Relaxed structures: Ti4NbN5

The amount of O in Ti4NbN5 was varied, by putting it in place of one N atom (site 2 of 3) in cells of 30 and 10 atoms. In each cell the atoms and the lattice relaxed.

Ti4NbN5 (R-3m), relaxed in PBE (Quantum ESPRESSO):
{"group": "R-3m", "cell": {"a": 3.019, "c": 37.367}, "sites": [["N", "3b", 0, 0, 0.5], ["N", "6c", 0, 0, 0.1011], ["N", "6c", 0, 0, 0.2969], ["Nb", "3a", 0, 0, 0], ["Ti", "6c", 0, 0, 0.1994], ["Ti", "6c", 0, 0, 0.4018]]}

O substituting for N (site 2 of 3) in Ti4NbN5 (R-3m), 6.67% O, relaxed in PBE (Quantum ESPRESSO):
{"group": "C2/m", "cell": {"a": 5.238, "b": 9.074, "c": 12.593, "beta": 98.0}, "sites": [["N", "4h", 0, 0.1667, 0.5], ["N", "4i", 0.103, 0, 0.3038], ["N", "4i", 0.1995, 0.5, 0.1086], ["N", "8j", 0.1004, 0.3343, 0.3039], ["N", "8j", 0.2049, 0.1648, 0.109], ["Nb", "2a", 0, 0, 0], ["Nb", "4g", 0, 0.3318, 0], ["O", "2d", 0, 0.5, 0.5], ["Ti", "4i", 0.0981, 0.5, 0.7891], ["Ti", "4i", 0.1802, 0, 0.6017], ["Ti", "8j", 0.099, 0.1672, 0.7985], ["Ti", "8j", 0.2107, 0.3234, 0.6014]]}

O substituting for N (site 2 of 3) in Ti4NbN5 (R-3m), 20% O, relaxed in PBE (Quantum ESPRESSO):
10
Lattice="-3.0173 0 0 1.5086 -2.613 0 1.5086 0.871 12.5825" pbc="T T T"
Nb 0 0 0
N 0 -1.742 1.366
Ti -1.509 -0.871 2.594
N 0 0 3.808
Ti 0 -1.742 4.925
O 1.509 -0.871 6.291
Ti 0 0 7.657
N 0 -1.742 8.774
Ti 1.509 -0.871 9.989
N 0 0 11.216
